Orthorhombic MoIr2Co from first principles

The starting structure is a calculated one from the Open Quantum Materials Database.

Our DFT code relaxed the cell in r2SCAN, with our DFT code's soft PAW datasets, plane waves to 500 eV, Gaussian smearing of 0.1 eV. A copy was also relaxed with the hybrid HSE06 (our DFT code) and PBEsol (our DFT code).

Computing times, on virtual CPUs of a shared AMD EPYC server
Method | k-points | One run
r2SCAN (our DFT code) | 8×7×7 | 2.1 min on 2 CPUs
PBEsol (our DFT code) | 8×7×7 | 2.2 min on 1 CPU
r2SCAN (our DFT code, second run) | 8×7×7 | 2.1 min on 1 CPU
MS-B86bl (VASP) | 8×7×7 | not given
HSE06 (our DFT code) | 7×6×6 | 1.7 min on 8 CPUs
One run is the wall time to compute the 8-atom cell from scratch, at fixed geometry with those k-points, plus any analysis of its bands, orbitals and charges, which differs between methods.

r2SCAN tends to overstate a metal's moments. HSE06 tends to make a metal's bands too wide and its moments too large, so a GGA is often nearer to measurement. The density of states is a broadened average over interpolated bands, and can be 20% or more from the value at the Fermi level itself. Bulk MoIr2Co was computed with parallel spins. At its relaxed geometry under PBEsol, one antiparallel start ends within 15 meV per magnetic atom, so the true order is left open. That test may not hold for r2SCAN, which finds much larger moments.

The crystal is orthorhombic (Amm2). Its primitive cell in extended XYZ format, in Å:
8
Lattice="4.3058 0 0 0 2.7145 4.6767 0 -2.7145 4.6767" pbc="T T T"
Co 0 1.359 2.347
Co 0 -1.359 2.347
Mo 0 0 9.341
Mo 2.153 0 6.258
Ir 0 0 4.695
Ir 2.153 0 1.546
Ir 2.153 -1.359 3.831
Ir 2.153 1.359 3.831

At 0 K, PBEsol finds no imaginary vibration at the zone centre.

Formation energy (eV/atom): r2SCAN gives −0.227, PBEsol gives −0.256
Spin moment per atom (μB): r2SCAN gives 0.33, HSE06 gives 0.42, PBEsol gives 0.12
Volume per atom (Å³): r2SCAN gives 13.67, PBEsol gives 13.34
Bulk modulus (GPa): r2SCAN gives 309, PBEsol gives 336
Density of states at E_F (states/eV per atom): r2SCAN gives 0.53, HSE06 gives 0.35, PBEsol gives 0.73
Shear modulus (GPa): r2SCAN gives 165, PBEsol gives 178

It has no band gap in r2SCAN, and the states at the Fermi level are mainly Ir d and Co d. It has none in HSE06 either.